Crystal record: Al3In9S14 (Pm)

Al3In9S14 was derived from In6S7 (P21/m) by replacing 25% of the In by Al in an ordered pattern.

How was it computed?
PBEsol: plane-wave DFT, gave the structure
PET-OMat-S: machine-learned potential, relaxed for itself

Computing times, on virtual CPUs of a shared Intel Xeon (Granite Rapids) server
Method | k-points | One run
PBEsol | 4×8×2 | 5.7 min on 2 CPUs
r2SCAN | 4×8×2 | 6.5 min on 2 CPUs
HSE06 | 2×5×1 | 11 min on 2 CPUs
PET-OMat-S | n/a | under 1 s on 1 CPU
One run is the wall time to compute the 26-atom cell from scratch, at fixed geometry with those k-points, plus any analysis of its bands, orbitals and charges, which differs between methods.

An atom moved by 1.3 Å as the cell relaxed, so its bonds may not be those that it was built with. The density of states is a broadened average over interpolated bands, and can be 20% or more from the value at the Fermi level itself. The formation energy's elemental references include the S8 molecule.

Where are the atoms?
The crystal is monoclinic (Pm). Its primitive cell in extended XYZ format, in Å:
26
Lattice="9.0744 0 -0.0973 0 3.7045 0 -3.7426 0 16.6228" pbc="T T T"
S 1.779 0.926 3.132
S 2.578 0.926 6.281
S 0.804 0.926 15.024
S 4.933 2.778 1.309
S 5.629 0.926 4.504
S -0.342 2.778 11.902
S 7.479 0.926 0.063
S 5.988 0.926 10.781
S 3.667 2.778 13.804
S 5.948 2.778 7.78
S -0.338 2.778 5.463
S 2.878 2.778 9.867
S -0.386 0.926 8.928
S -2.164 2.778 16.552
In 6.718 2.778 3.283
In 5.265 0.926 14.616
In 1.236 2.778 7.91
In 7.313 0.926 6.498
In 3.234 0.926 0.778
In -1.423 0.926 13.249
In -0.154 2.778 1.727
In 4.285 0.926 8.786
In 2.117 0.926 12.06
Al -1.852 2.778 10.022
Al 1.889 2.778 4.772
Al 2.232 2.778 15.74

What does the calculation predict?
Property | PBEsol | PET-OMat-S
Formation energy (eV/atom) | −0.631 | −0.590
Volume per atom (Å³) | 21.44 | 22.72
Bulk modulus (GPa) | n/a | 32
Density of states within 0.4 eV of E_F (states/eV per atom) | 0.17 | n/a

It has no band gap in PBEsol, and the states at the Fermi level are mainly In s and S p.

What is known of its stability?
At 0 K, PET-OMat-S finds it unstable, with imaginary vibration in a supercell of 52 atoms (down to 27i cm⁻¹).